Relaxed structures: NpCl3

A uniaxial stress strained NpCl3 along [0001]. Positive strain is tensile. The atoms and the rest of the lattice relaxed, so that the only stress is the imposed one.

NpCl3 (P63/m), spin-polarized, relaxed in AM05+U (VASP):
{"group": "P6_3/m", "cell": {"a": 7.413, "c": 4.286}, "sites": [["Cl", "6h", 0.0859, 0.3912, 0.25], ["Np", "2d", "1/3", "2/3", 0.75]]}

NpCl3 (P63/m), spin-polarized, relaxed in MS0 (VASP) (doubtful: the run may have ended in a false, metastable or unconverged electronic or spin state):
{"group": "P6_3/m", "cell": {"a": 7.482, "c": 4.138}, "sites": [["Cl", "6h", 0.0858, 0.3886, 0.25], ["Np", "2d", "1/3", "2/3", 0.75]]}

NpCl3 (P63/m), +0.5% uniaxial strain along [0001], spin-polarized, relaxed in PBEsol (VASP):
{"group": "P6_3/m", "cell": {"a": 7.268, "c": 4.215}, "sites": [["Cl", "6h", 0.0851, 0.3879, 0.25], ["Np", "2d", "1/3", "2/3", 0.75]]}

NpCl3 (P63/m), +0.5% uniaxial strain along [0001], spin-polarized, relaxed in AM05+U (VASP):
{"group": "P6_3/m", "cell": {"a": 7.398, "c": 4.308}, "sites": [["Cl", "6h", 0.0858, 0.3913, 0.25], ["Np", "2d", "1/3", "2/3", 0.75]]}

NpCl3 (P63/m), +0.5% uniaxial strain along [0001], spin-polarized, relaxed in MS0 (VASP) (doubtful: the run may have ended in a false, metastable or unconverged electronic or spin state):
{"group": "P6_3/m", "cell": {"a": 7.465, "c": 4.159}, "sites": [["Cl", "6h", 0.0856, 0.3884, 0.25], ["Np", "2d", "1/3", "2/3", 0.75]]}

NpCl3 (P63/m), +1% uniaxial strain along [0001], spin-polarized, relaxed in PBEsol (VASP):
{"group": "P6_3/m", "cell": {"a": 7.253, "c": 4.236}, "sites": [["Cl", "6h", 0.0852, 0.388, 0.25], ["Np", "2d", "1/3", "2/3", 0.75]]}

NpCl3 (P63/m), +1% uniaxial strain along [0001], spin-polarized, relaxed in AM05+U (VASP):
{"group": "P6_3/m", "cell": {"a": 7.383, "c": 4.329}, "sites": [["Cl", "6h", 0.0858, 0.3913, 0.25], ["Np", "2d", "1/3", "2/3", 0.75]]}

NpCl3 (P63/m), +1% uniaxial strain along [0001], spin-polarized, relaxed in MS0 (VASP) (doubtful: the run may have ended in a false, metastable or unconverged electronic or spin state):
{"group": "P6_3/m", "cell": {"a": 7.448, "c": 4.179}, "sites": [["Cl", "6h", 0.0853, 0.3883, 0.25], ["Np", "2d", "1/3", "2/3", 0.75]]}

NpCl3 (P63/m), +1.5% uniaxial strain along [0001], spin-polarized, relaxed in PBEsol (VASP):
{"group": "P6_3/m", "cell": {"a": 7.238, "c": 4.257}, "sites": [["Cl", "6h", 0.0852, 0.388, 0.25], ["Np", "2d", "1/3", "2/3", 0.75]]}

NpCl3 (P63/m), +1.5% uniaxial strain along [0001], spin-polarized, relaxed in AM05+U (VASP):
{"group": "P6_3/m", "cell": {"a": 7.368, "c": 4.351}, "sites": [["Cl", "6h", 0.0857, 0.3914, 0.25], ["Np", "2d", "1/3", "2/3", 0.75]]}

NpCl3 (P63/m), +1.5% uniaxial strain along [0001], spin-polarized, relaxed in r2SCAN (VASP):
{"group": "P6_3/m", "cell": {"a": 7.369, "c": 4.369}, "sites": [["Cl", "6h", 0.0855, 0.3894, 0.25], ["Np", "2d", "1/3", "2/3", 0.75]]}

NpCl3 (P63/m), +1.5% uniaxial strain along [0001], spin-polarized, relaxed in MS0 (VASP) (doubtful: the run may have ended in a false, metastable or unconverged electronic or spin state):
{"group": "P6_3/m", "cell": {"a": 7.432, "c": 4.2}, "sites": [["Cl", "6h", 0.0851, 0.3881, 0.25], ["Np", "2d", "1/3", "2/3", 0.75]]}

NpCl3 (P63/m), +1.5% uniaxial strain along [0001], other dimensions held, spin-polarized, relaxed in PBEsol (VASP):
{"group": "P6_3/m", "cell": {"a": 7.283, "c": 4.257}, "sites": [["Cl", "6h", 0.0853, 0.3897, 0.25], ["Np", "2d", "1/3", "2/3", 0.75]]}

NpCl3 (P63/m), +1.5% uniaxial strain along [0001], other dimensions held, spin-polarized, relaxed in AM05+U (VASP):
{"group": "P6_3/m", "cell": {"a": 7.413, "c": 4.351}, "sites": [["Cl", "6h", 0.0858, 0.393, 0.25], ["Np", "2d", "1/3", "2/3", 0.75]]}

NpCl3 (P63/m), +1.5% uniaxial strain along [0001], other dimensions held, spin-polarized, relaxed in MS0 (VASP) (doubtful: the run may have ended in a false, metastable or unconverged electronic or spin state):
{"group": "P6_3/m", "cell": {"a": 7.481, "c": 4.2}, "sites": [["Cl", "6h", 0.0856, 0.3898, 0.25], ["Np", "2d", "1/3", "2/3", 0.75]]}
